LaPtP (P-6m2)

This crystal was built from LaRhP (P-6m2) by replacing Rh by Pt.

Method
The geometry is from r2SCAN (our DFT code, 500 eV cutoff) under symmetry constraints. Values from PBEsol (our DFT code) follow a separate relaxation.

Computing times, on virtual CPUs of a shared AMD EPYC server
Method | k-points | One run
r2SCAN (our DFT code) | 11×11×10 | 32 s on 1 CPU
PBEsol (our DFT code) | 11×11×10 | 25 s on 1 CPU
TPSS (VASP) | 11×11×10 | not given
r2SCAN-L (VASP) | 11×11×10 | not given
HSE06 (our DFT code) | 9×9×8 | 44 s on 4 CPUs
HSE03+SOC (our DFT code) | 9×9×8 | 4 min on 8 CPUs
RPA@r2SCAN (VASP) | n/a | not given
One run is the wall time to compute the 3-atom cell from scratch, at fixed geometry with those k-points, plus any analysis of its bands, orbitals and charges, which differs between methods. The RPA's time for a cell covers about twenty starts of its program, on the primitive cell and several k-meshes, which count as one run.

The formation energy's elemental references include orthorhombic P. The plasma energy is the unscreened one, from the bands' slopes on the Fermi surface, which was sampled on a fine grid of its own, and not on the k-mesh. It is not the plasmon's energy, which is shifted by transitions between bands. Among metals that have been measured, Drude fits to optical data mostly come within 10% of such values for simple and noble metals. They are up to about 40% lower for transition metals and their compounds, and lower still for strongly correlated ones. The mean over directions is a root mean square. Spin-orbit coupling can matter with Pt: in tests on metals with 5d elements, it lowered the plasma energy by 5% typically and 17% at most. The resistivity is only the part that phonons cause in a perfect, ordered crystal, by the Boltzmann equation with harmonic phonons and no thermal expansion. In tests, half of 74 compounds measured 1.1 to 2 times r2SCAN's value, or 1.2 to 2.1 times PBEsol's, in part from their defects. A quarter measured more, carbides often several times as much, and a few about a third less than was computed. Spin-orbit coupling is left out, and can matter with Pt: in tests with Ta, W, Re, Ir and Pt, leaving it out put the resistivity 4 to 36% low. The mean over directions is the inverse of the mean conductivity, and is near a polycrystal's value.

Properties
Method | Formation energy (eV/atom) | Volume per atom (Å³) | Resistivity from phonons at 300 K (mean over directions), in μΩ cm | Drude plasma energy (mean over directions), in eV
r2SCAN | −1.551 | 21.22 | 67.8 | 2.55
PBEsol | −1.414 | 20.56 | 56.4 | 2.77

It has no band gap in r2SCAN. It has none in HSE06 or HSE03+SOC either.

Stability
At 0 K, r2SCAN finds no imaginary vibration in a supercell of 144 atoms. The RPA's numerical error is about 5 meV per atom in a crystal with a clear gap and 15 in one without, or at times three times that, so it doesn't resolve smaller differences. In RPA@r2SCAN (VASP), at the r2SCAN geometry, this crystal's formation energy from the elements is −1.406 eV/atom.

Structure
The crystal is hexagonal (P-6m2). Its primitive cell in fractional coordinates:
a, b, c = 4.232, 4.232, 4.104 Å; α, β, γ = 90°, 90°, 120°
P 0.6667 0.3333 0.5
Pt 0.3333 0.6667 0.5
La 0 0 0